Computed properties of YCoIn2 (Cmcm)

This crystal was modelled from YNiIn2 (Cmcm) by replacing Ni by Co.

How was it computed?
The geometry is from r2SCAN (500 eV cutoff) under symmetry constraints. Values from the hybrid HSE06, PBEsol and the machine-learned potential PET-OMat-S follow a separate relaxation.

Computing times, on virtual CPUs of a shared AMD EPYC server
Method | k-points | One run
r2SCAN | 10×10×6 | 2.1 min on 1 CPU
PBEsol | 10×10×6 | 79 s on 1 CPU
HSE06 | 8×8×5 | 53 s on 8 CPUs
HISS | 8×8×5 | 75 s on 8 CPUs
PET-OMat-S | n/a | under 1 s on 1 CPU
One run is the wall time to compute the 8-atom cell from scratch, at fixed geometry with those k-points, plus any analysis of its bands, orbitals and charges, which differs between methods.

The properties listed below are for a state with no moment on Co. HSE06 tends to make a metal's bands too wide and its moments too large, so a GGA is often nearer to measurement. The density of states is a broadened average over interpolated bands, and can be 20% or more from the value at the Fermi level itself.

Where are the atoms?
data_YCoIn2
_symmetry_space_group_name_H-M 'Cmcm'
_symmetry_Int_Tables_number 63
_cell_length_a 4.255
_cell_length_b 10.277
_cell_length_c 7.499
_cell_angle_alpha 90
_cell_angle_beta 90
_cell_angle_gamma 90
loop_
_atom_site_label
_atom_site_fract_x
_atom_site_fract_y
_atom_site_fract_z
Co1 0 0.2152 0.25
Y1 0 0.0655 0.75
In1 0 0.6476 0.0511

What does the calculation predict?
Formation energy (eV/atom): r2SCAN gives −0.319, HSE06 gives −0.212, PBEsol gives −0.353, PET-OMat-S gives −0.309
Volume per atom (Å³): r2SCAN gives 20.49, HSE06 gives 20.36, PBEsol gives 19.92, PET-OMat-S gives 20.94
Bulk modulus (GPa): PBEsol gives 93, PET-OMat-S gives 78
Density of states within 0.4 eV of E_F (states/eV per atom): r2SCAN gives 0.79, HSE06 gives 0.53, PBEsol gives 0.80
Shear modulus (GPa): PBEsol gives 35, PET-OMat-S gives 27
Debye temperature from elasticity (K): PBEsol gives 261, PET-OMat-S gives 230

It has no band gap in r2SCAN. It has none in HSE06 or HISS either.

What is known of its stability?
At 0 K, r2SCAN finds no imaginary vibration at the zone centre.